Relaxed structures: VIr

One point defect at a time was put into strained VIr: Ir vacancy; B interstitial. The perfect cell has 32 atoms. Its lattice was held, and the atoms relaxed.

VIr (P4/mmm), under +0.75% of biaxial strain in the (001) plane, relaxed in PBEsol (Quantum ESPRESSO):
{"group": "P4/mmm", "cell": {"a": 2.741, "c": 3.606}, "sites": [["Ir", "1a", 0, 0, 0], ["V", "1d", 0.5, 0.5, 0.5]]}

A neutral Ir vacancy in VIr (P4/mmm), under +0.75% of biaxial strain in the (001) plane, 32-atom cell, relaxed in PBEsol (Quantum ESPRESSO):
{"group": "I4/mmm", "cell": {"a": 7.753, "c": 14.424}, "sites": [["Ir", "2b", 0, 0, 0.5], ["Ir", "4c", 0, 0.5, 0], ["Ir", "4d", 0, 0.5, 0.25], ["Ir", "4e", 0, 0, 0.2387], ["Ir", "8f", 0.25, 0.25, 0.25], ["Ir", "8h", 0.2494, 0.2494, 0], ["V", "16n", 0, 0.2436, 0.3722], ["V", "16n", 0, 0.2545, 0.1213]]}

A neutral B interstitial in VIr (P4/mmm), under +0.75% of biaxial strain in the (001) plane, 32-atom cell, relaxed in PBEsol (Quantum ESPRESSO):
{"group": "I4mm", "cell": {"a": 7.753, "c": 14.424}, "sites": [["B", "2a", 0, 0, 0.129], ["Ir", "2a", 0, 0, 0.2671], ["Ir", "2a", 0, 0, 0.4792], ["Ir", "2a", 0, 0, 0.7397], ["Ir", "2a", 0, 0, 0.9886], ["Ir", "4b", 0, 0.5, 0.2421], ["Ir", "4b", 0, 0.5, 0.4921], ["Ir", "8c", 0.2496, 0.2496, 0.7433], ["Ir", "8c", 0.2499, 0.2499, 0.491], ["V", "8d", 0, 0.2387, 0.6151], ["V", "8d", 0, 0.2409, 0.8658], ["V", "8d", 0, 0.2669, 0.3685], ["V", "8d", 0, 0.2682, 0.1171]]}
